Relaxed structures: BaMgCu2P2

Biaxial strain was applied to BaMgCu2P2 in the (11-20) plane. Positive strain is tensile. Indices refer to the conventional cell of the ordered crystal (P-3m1). The atoms and the rest of the lattice relaxed, so that the only stress is the imposed one.

BaMgCu2P2 (P-3m1), relaxed in r2SCAN (our DFT code):
{"group": "P-3m1", "cell": {"a": 4.065, "c": 7.851}, "sites": [["Ba", "1a", 0, 0, 0], ["Cu", "2d", "1/3", "2/3", 0.322], ["Mg", "1b", 0, 0, 0.5], ["P", "2d", "1/3", "2/3", 0.7114]]}

BaMgCu2P2 (P-3m1), relaxed in PBEsol (our DFT code):
{"group": "P-3m1", "cell": {"a": 4.038, "c": 7.712}, "sites": [["Ba", "1a", 0, 0, 0], ["Cu", "2d", "1/3", "2/3", 0.3233], ["Mg", "1b", 0, 0, 0.5], ["P", "2d", "1/3", "2/3", 0.7132]]}

BaMgCu2P2 (P-3m1), relaxed in BEEF-vdW (VASP):
{"group": "P-3m1", "cell": {"a": 4.126, "c": 7.809}, "sites": [["Ba", "1a", 0, 0, 0], ["Cu", "2d", "1/3", "2/3", 0.3255], ["Mg", "1b", 0, 0, 0.5], ["P", "2d", "1/3", "2/3", 0.7141]]}

BaMgCu2P2 (P-3m1), relaxed in HSE06 (our DFT code):
{"group": "P-3m1", "cell": {"a": 4.113, "c": 7.716}, "sites": [["Ba", "1a", 0, 0, 0], ["Cu", "2d", "1/3", "2/3", 0.3303], ["Mg", "1b", 0, 0, 0.5], ["P", "2d", "1/3", "2/3", 0.713]]}

BaMgCu2P2 (P-3m1), relaxed in HSE12s (our DFT code):
{"group": "P-3m1", "cell": {"a": 4.127, "c": 7.697}, "sites": [["Ba", "1a", 0, 0, 0], ["Cu", "2d", "1/3", "2/3", 0.3324], ["Mg", "1b", 0, 0, 0.5], ["P", "2d", "1/3", "2/3", 0.7129]]}

BaMgCu2P2 (P-3m1), -1% biaxial strain in the (11-20) plane, relaxed in r2SCAN (our DFT code):
{"group": "C2/m", "cell": {"a": 6.971, "b": 4.087, "c": 7.772, "beta": 90.0}, "sites": [["Ba", "2a", 0, 0, 0], ["Cu", "4i", 0.1662, 0.5, 0.6761], ["Mg", "2c", 0, 0, 0.5], ["P", "4i", 0.1679, 0.5, 0.2887]]}

BaMgCu2P2 (P-3m1), -1% biaxial strain in the (11-20) plane, relaxed in PBEsol (our DFT code):
{"group": "C2/m", "cell": {"a": 6.924, "b": 4.061, "c": 7.635, "beta": 90.0}, "sites": [["Ba", "2a", 0, 0, 0], ["Cu", "4i", 0.1663, 0.5, 0.6748], ["Mg", "2c", 0, 0, 0.5], ["P", "4i", 0.1679, 0.5, 0.2868]]}

BaMgCu2P2 (P-3m1), -1% biaxial strain in the (11-20) plane, relaxed in BEEF-vdW (VASP):
{"group": "C2/m", "cell": {"a": 7.075, "b": 4.149, "c": 7.731, "beta": 90.0}, "sites": [["Ba", "2a", 0, 0, 0], ["Cu", "4i", 0.1658, 0.5, 0.6728], ["Mg", "2c", 0, 0, 0.5], ["P", "4i", 0.1683, 0.5, 0.2859]]}

BaMgCu2P2 (P-3m1), -1% biaxial strain in the (11-20) plane, relaxed in HSE06 (our DFT code):
{"group": "C2/m", "cell": {"a": 7.053, "b": 4.135, "c": 7.636, "beta": 90.0}, "sites": [["Ba", "2a", 0, 0, 0], ["Cu", "4i", 0.1656, 0.5, 0.6677], ["Mg", "2c", 0, 0, 0.5], ["P", "4i", 0.1683, 0.5, 0.287]]}

BaMgCu2P2 (P-3m1), -1% biaxial strain in the (11-20) plane, relaxed in HSE12s (our DFT code):
{"group": "C2/m", "cell": {"a": 7.078, "b": 4.15, "c": 7.615, "beta": 90.0}, "sites": [["Ba", "2a", 0, 0, 0], ["Cu", "4i", 0.1654, 0.5, 0.6655], ["Mg", "2c", 0, 0, 0.5], ["P", "4i", 0.1684, 0.5, 0.2871]]}

BaMgCu2P2 (P-3m1), -0.5% biaxial strain in the (11-20) plane, relaxed in r2SCAN (our DFT code):
{"group": "C2/m", "cell": {"a": 7.006, "b": 4.076, "c": 7.812, "beta": 90.0}, "sites": [["Ba", "2a", 0, 0, 0], ["Cu", "4i", 0.1664, 0.5, 0.6771], ["Mg", "2c", 0, 0, 0.5], ["P", "4i", 0.1673, 0.5, 0.2886]]}

BaMgCu2P2 (P-3m1), -0.5% biaxial strain in the (11-20) plane, relaxed in PBEsol (our DFT code):
{"group": "C2/m", "cell": {"a": 6.959, "b": 4.049, "c": 7.674, "beta": 90.0}, "sites": [["Ba", "2a", 0, 0, 0], ["Cu", "4i", 0.1665, 0.5, 0.6758], ["Mg", "2c", 0, 0, 0.5], ["P", "4i", 0.1673, 0.5, 0.2868]]}

BaMgCu2P2 (P-3m1), -0.5% biaxial strain in the (11-20) plane, relaxed in BEEF-vdW (VASP):
{"group": "C2/m", "cell": {"a": 7.111, "b": 4.138, "c": 7.77, "beta": 90.0}, "sites": [["Ba", "2a", 0, 0, 0], ["Cu", "4i", 0.1662, 0.5, 0.6736], ["Mg", "2c", 0, 0, 0.5], ["P", "4i", 0.1675, 0.5, 0.2859]]}

BaMgCu2P2 (P-3m1), -0.5% biaxial strain in the (11-20) plane, relaxed in HSE06 (our DFT code):
{"group": "C2/m", "cell": {"a": 7.089, "b": 4.124, "c": 7.675, "beta": 90.0}, "sites": [["Ba", "2a", 0, 0, 0], ["Cu", "4i", 0.1661, 0.5, 0.6686], ["Mg", "2c", 0, 0, 0.5], ["P", "4i", 0.1675, 0.5, 0.287]]}

BaMgCu2P2 (P-3m1), -0.5% biaxial strain in the (11-20) plane, relaxed in HSE12s (our DFT code):
{"group": "C2/m", "cell": {"a": 7.114, "b": 4.139, "c": 7.653, "beta": 90.0}, "sites": [["Ba", "2a", 0, 0, 0], ["Cu", "4i", 0.166, 0.5, 0.6665], ["Mg", "2c", 0, 0, 0.5], ["P", "4i", 0.1676, 0.5, 0.2871]]}

BaMgCu2P2 (P-3m1), +0.5% biaxial strain in the (11-20) plane, relaxed in r2SCAN (our DFT code):
{"group": "C2/m", "cell": {"a": 7.077, "b": 4.055, "c": 7.89, "beta": 90.0}, "sites": [["Ba", "2a", 0, 0, 0], ["Cu", "4i", 0.167, 0.5, 0.679], ["Mg", "2c", 0, 0, 0.5], ["P", "4i", 0.166, 0.5, 0.2885]]}

BaMgCu2P2 (P-3m1), +0.5% biaxial strain in the (11-20) plane, relaxed in PBEsol (our DFT code):
{"group": "C2/m", "cell": {"a": 7.029, "b": 4.027, "c": 7.751, "beta": 90.0}, "sites": [["Ba", "2a", 0, 0, 0], ["Cu", "4i", 0.1669, 0.5, 0.6777], ["Mg", "2c", 0, 0, 0.5], ["P", "4i", 0.166, 0.5, 0.2868]]}

BaMgCu2P2 (P-3m1), +0.5% biaxial strain in the (11-20) plane, relaxed in BEEF-vdW (VASP):
{"group": "C2/m", "cell": {"a": 7.182, "b": 4.115, "c": 7.848, "beta": 90.0}, "sites": [["Ba", "2a", 0, 0, 0], ["Cu", "4i", 0.1671, 0.5, 0.6758], ["Mg", "2c", 0, 0, 0.5], ["P", "4i", 0.1658, 0.5, 0.2858]]}

BaMgCu2P2 (P-3m1), +0.5% biaxial strain in the (11-20) plane, relaxed in HSE06 (our DFT code):
{"group": "C2/m", "cell": {"a": 7.16, "b": 4.103, "c": 7.752, "beta": 90.0}, "sites": [["Ba", "2a", 0, 0, 0], ["Cu", "4i", 0.1672, 0.5, 0.6705], ["Mg", "2c", 0, 0, 0.5], ["P", "4i", 0.1658, 0.5, 0.2871]]}

BaMgCu2P2 (P-3m1), +0.5% biaxial strain in the (11-20) plane, relaxed in HSE12s (our DFT code):
{"group": "C2/m", "cell": {"a": 7.185, "b": 4.117, "c": 7.73, "beta": 90.0}, "sites": [["Ba", "2a", 0, 0, 0], ["Cu", "4i", 0.1673, 0.5, 0.6683], ["Mg", "2c", 0, 0, 0.5], ["P", "4i", 0.1657, 0.5, 0.2872]]}

BaMgCu2P2 (P-3m1), +1% biaxial strain in the (11-20) plane, relaxed in r2SCAN (our DFT code):
{"group": "C2/m", "cell": {"a": 7.112, "b": 4.044, "c": 7.929, "beta": 90.0}, "sites": [["Ba", "2a", 0, 0, 0], ["Cu", "4i", 0.1673, 0.5, 0.6799], ["Mg", "2c", 0, 0, 0.5], ["P", "4i", 0.1652, 0.5, 0.2885]]}

BaMgCu2P2 (P-3m1), +1% biaxial strain in the (11-20) plane, relaxed in PBEsol (our DFT code):
{"group": "C2/m", "cell": {"a": 7.064, "b": 4.015, "c": 7.789, "beta": 90.0}, "sites": [["Ba", "2a", 0, 0, 0], ["Cu", "4i", 0.1671, 0.5, 0.6787], ["Mg", "2c", 0, 0, 0.5], ["P", "4i", 0.1653, 0.5, 0.2868]]}

BaMgCu2P2 (P-3m1), +1% biaxial strain in the (11-20) plane, relaxed in BEEF-vdW (VASP):
{"group": "C2/m", "cell": {"a": 7.218, "b": 4.104, "c": 7.887, "beta": 90.0}, "sites": [["Ba", "2a", 0, 0, 0], ["Cu", "4i", 0.1675, 0.5, 0.6769], ["Mg", "2c", 0, 0, 0.5], ["P", "4i", 0.165, 0.5, 0.2858]]}

BaMgCu2P2 (P-3m1), +1% biaxial strain in the (11-20) plane, relaxed in HSE06 (our DFT code):
{"group": "C2/m", "cell": {"a": 7.196, "b": 4.092, "c": 7.79, "beta": 90.0}, "sites": [["Ba", "2a", 0, 0, 0], ["Cu", "4i", 0.1679, 0.5, 0.6714], ["Mg", "2c", 0, 0, 0.5], ["P", "4i", 0.1648, 0.5, 0.2871]]}

BaMgCu2P2 (P-3m1), +1% biaxial strain in the (11-20) plane, relaxed in HSE12s (our DFT code):
{"group": "C2/m", "cell": {"a": 7.221, "b": 4.106, "c": 7.769, "beta": 90.0}, "sites": [["Ba", "2a", 0, 0, 0], ["Cu", "4i", 0.168, 0.5, 0.6692], ["Mg", "2c", 0, 0, 0.5], ["P", "4i", 0.1647, 0.5, 0.2873]]}

BaMgCu2P2 (P-3m1), +1% biaxial strain in the (11-20) plane, other dimensions held, relaxed in r2SCAN (our DFT code):
{"group": "C2/m", "cell": {"a": 7.112, "b": 4.065, "c": 7.929, "beta": 90.0}, "sites": [["Ba", "2a", 0, 0, 0], ["Cu", "4i", 0.1671, 0.5, 0.6795], ["Mg", "2c", 0, 0, 0.5], ["P", "4i", 0.1657, 0.5, 0.2885]]}

BaMgCu2P2 (P-3m1), +1% biaxial strain in the (11-20) plane, other dimensions held, relaxed in PBEsol (our DFT code):
{"group": "C2/m", "cell": {"a": 7.064, "b": 4.038, "c": 7.789, "beta": 90.0}, "sites": [["Ba", "2a", 0, 0, 0], ["Cu", "4i", 0.167, 0.5, 0.6782], ["Mg", "2c", 0, 0, 0.5], ["P", "4i", 0.1658, 0.5, 0.2868]]}

BaMgCu2P2 (P-3m1), +1% biaxial strain in the (11-20) plane, other dimensions held, relaxed in BEEF-vdW (VASP):
{"group": "C2/m", "cell": {"a": 7.218, "b": 4.126, "c": 7.887, "beta": 90.0}, "sites": [["Ba", "2a", 0, 0, 0], ["Cu", "4i", 0.1673, 0.5, 0.6765], ["Mg", "2c", 0, 0, 0.5], ["P", "4i", 0.1656, 0.5, 0.2858]]}

BaMgCu2P2 (P-3m1), +1% biaxial strain in the (11-20) plane, other dimensions held, relaxed in HSE06 (our DFT code):
{"group": "C2/m", "cell": {"a": 7.196, "b": 4.113, "c": 7.79, "beta": 90.0}, "sites": [["Ba", "2a", 0, 0, 0], ["Cu", "4i", 0.1675, 0.5, 0.6709], ["Mg", "2c", 0, 0, 0.5], ["P", "4i", 0.1654, 0.5, 0.2872]]}

BaMgCu2P2 (P-3m1), +1% biaxial strain in the (11-20) plane, other dimensions held, relaxed in HSE12s (our DFT code):
{"group": "C2/m", "cell": {"a": 7.221, "b": 4.128, "c": 7.769, "beta": 90.0}, "sites": [["Ba", "2a", 0, 0, 0], ["Cu", "4i", 0.1677, 0.5, 0.6688], ["Mg", "2c", 0, 0, 0.5], ["P", "4i", 0.1654, 0.5, 0.2873]]}
